Relaxed structures: Cu3N

In Cu3N, one Cu atom in 24 was replaced by Mg, Ag or Cd. All runs used one cell of 32 atoms, in which the atoms and the lattice relaxed.

Mg substituting for Cu in Cu3N (Pm-3m), 1 in 24, relaxed in r2SCAN:
{"group": "P4/mmm", "cell": {"a": 7.556, "c": 7.659}, "sites": [["Cu", "1b", 0, 0, 0.5], ["Cu", "1c", 0.5, 0.5, 0], ["Cu", "1d", 0.5, 0.5, 0.5], ["Cu", "2e", 0, 0.5, 0.5], ["Cu", "2f", 0, 0.5, 0], ["Cu", "8s", 0, 0.2515, 0.2581], ["Cu", "8t", 0.2503, 0.5, 0.2495], ["Mg", "1a", 0, 0, 0], ["N", "2g", 0, 0, 0.2588], ["N", "2h", 0.5, 0.5, 0.2499], ["N", "4i", 0, 0.5, 0.2501]]}

Mg substituting for Cu in Cu3N (Pm-3m), 1 in 24, relaxed in PBEsol:
{"group": "P4/mmm", "cell": {"a": 7.513, "c": 7.624}, "sites": [["Cu", "1b", 0, 0, 0.5], ["Cu", "1c", 0.5, 0.5, 0], ["Cu", "1d", 0.5, 0.5, 0.5], ["Cu", "2e", 0, 0.5, 0.5], ["Cu", "2f", 0, 0.5, 0], ["Cu", "8s", 0, 0.2515, 0.2596], ["Cu", "8t", 0.2503, 0.5, 0.2494], ["Mg", "1a", 0, 0, 0], ["N", "2g", 0, 0, 0.2593], ["N", "2h", 0.5, 0.5, 0.25], ["N", "4i", 0, 0.5, 0.2499]]}

Ag substituting for Cu in Cu3N (Pm-3m), 1 in 24, relaxed in r2SCAN:
{"group": "P4/mmm", "cell": {"a": 7.559, "c": 7.755}, "sites": [["Ag", "1a", 0, 0, 0], ["Cu", "1b", 0, 0, 0.5], ["Cu", "1c", 0.5, 0.5, 0], ["Cu", "1d", 0.5, 0.5, 0.5], ["Cu", "2e", 0, 0.5, 0.5], ["Cu", "2f", 0, 0.5, 0], ["Cu", "8s", 0, 0.2509, 0.2609], ["Cu", "8t", 0.25, 0.5, 0.2489], ["N", "2g", 0, 0, 0.2662], ["N", "2h", 0.5, 0.5, 0.2501], ["N", "4i", 0, 0.5, 0.2492]]}

Ag substituting for Cu in Cu3N (Pm-3m), 1 in 24, relaxed in PBEsol:
{"group": "P4/mmm", "cell": {"a": 7.518, "c": 7.696}, "sites": [["Ag", "1a", 0, 0, 0], ["Cu", "1b", 0, 0, 0.5], ["Cu", "1c", 0.5, 0.5, 0], ["Cu", "1d", 0.5, 0.5, 0.5], ["Cu", "2e", 0, 0.5, 0.5], ["Cu", "2f", 0, 0.5, 0], ["Cu", "8s", 0, 0.2509, 0.2609], ["Cu", "8t", 0.25, 0.5, 0.249], ["N", "2g", 0, 0, 0.2651], ["N", "2h", 0.5, 0.5, 0.2502], ["N", "4i", 0, 0.5, 0.2491]]}

Cd substituting for Cu in Cu3N (Pm-3m), 1 in 24, relaxed in r2SCAN:
{"group": "Amm2", "cell": {"a": 7.626, "b": 10.761, "c": 10.627}, "sites": [["Cd", "2b", 0.5, 0, 0.4783], ["Cu", "2a", 0, 0, 0.2438], ["Cu", "2a", 0, 0, 0.7397], ["Cu", "2b", 0.5, 0, 0.7422], ["Cu", "4d", 0, 0.2457, 0.9936], ["Cu", "4e", 0.5, 0.2465, 0.9906], ["Cu", "8f", 0.2487, 0.1229, 0.8674], ["Cu", "8f", 0.2489, 0.1279, 0.6174], ["Cu", "8f", 0.2501, 0.1275, 0.3647], ["Cu", "8f", 0.2594, 0.1216, 0.1195], ["N", "4c", 0.244, 0, 0.2441], ["N", "4c", 0.2483, 0, 0.7413], ["N", "8f", 0.2484, 0.2455, 0.9927]]}

Cd substituting for Cu in Cu3N (Pm-3m), 1 in 24, relaxed in PBEsol:
{"group": "Amm2", "cell": {"a": 7.581, "b": 10.692, "c": 10.575}, "sites": [["Cd", "2b", 0.5, 0, 0.48], ["Cu", "2a", 0, 0, 0.2436], ["Cu", "2a", 0, 0, 0.7397], ["Cu", "2b", 0.5, 0, 0.7426], ["Cu", "4d", 0, 0.2467, 0.9934], ["Cu", "4e", 0.5, 0.2467, 0.9902], ["Cu", "8f", 0.2486, 0.1231, 0.8676], ["Cu", "8f", 0.2488, 0.1277, 0.6176], ["Cu", "8f", 0.2503, 0.1273, 0.3646], ["Cu", "8f", 0.2595, 0.1219, 0.1192], ["N", "4c", 0.2449, 0, 0.2435], ["N", "4c", 0.2485, 0, 0.7417], ["N", "8f", 0.2484, 0.2459, 0.9927]]}
